Crystal record: K2ZnGeCl6 (R3)

K2ZnGeCl6 was modelled from K2BeGeCl6 (R3) by replacing Be by Zn. Relaxed with PBEsol (GPAW) in place of PBEsol (our DFT code), this cell has proportions that differ by 3%, so its geometry is uncertain.

HSE06: hybrid DFT (our DFT code), gave the structure
r2SCAN: meta-GGA DFT (our DFT code), relaxed for itself
r2SCAN+SOC: meta-GGA DFT (our DFT code), relaxed for itself

Computing times, on virtual CPUs of a shared AMD EPYC server
Method | k-points | One run
HSE06 (our DFT code) | 5×5×5 | 54 s on 6 CPUs
r2SCAN (our DFT code) | 5×5×5 | 94 s on 1 CPU
r2SCAN+SOC (our DFT code) | 5×5×5 | 89 s on 2 CPUs
MS-B86bl (VASP) | 5×5×5 | not given
DD-r2SCANH (our DFT code) | 3×3×3 | 2 min on 2 CPUs
One run is the wall time to compute the 10-atom cell from scratch, at fixed geometry with those k-points, plus any analysis of its bands, orbitals and charges, which differs between methods. One run of DD-r2SCANH (our DFT code) leaves out the run for its permittivity.

The crystal is trigonal (R3). Its primitive cell in POSCAR format:
K2ZnGeCl6
1.0
3.6389 2.1009 7.4418
-3.6389 2.1009 7.4418
0 -4.2018 7.4418
Zn Cl K Ge
1 6 2 1
Direct
0.7586 0.7586 0.7586
0.2951 0.9693 0.5255
0.9693 0.5255 0.2951
0.5255 0.2951 0.9693
0.452 0.7784 0.0535
0.7784 0.0535 0.452
0.0535 0.452 0.7784
0.0012 0.0012 0.0012
0.5074 0.5074 0.5074
0.21 0.21 0.21

Band gap (eV): HSE06 gives 4.86, r2SCAN gives 4.06, r2SCAN+SOC gives 4.07
Formation energy (eV/atom): HSE06 gives −1.484, r2SCAN gives −1.568, r2SCAN+SOC gives −1.568
Volume per atom (Å³): HSE06 gives 34.14, r2SCAN gives 31.81, r2SCAN+SOC gives 31.85
Harmonic-mean electron mass (m_e): r2SCAN gives 0.846, r2SCAN+SOC gives 0.853

In HSE06 the gap is nearly direct. In GPAW, PBEsol gives a volume per atom of 29.77 Å³ (while in our DFT code it gives 30.94 Å³). MS-B86bl in the program VASP disagrees on the volume per atom, giving 38.28 Å³. The hybrid DD-r2SCANH in our DFT code disagrees on the band gap, giving 6.94 eV.

At 0 K, HSE06 finds no imaginary vibration at the zone centre.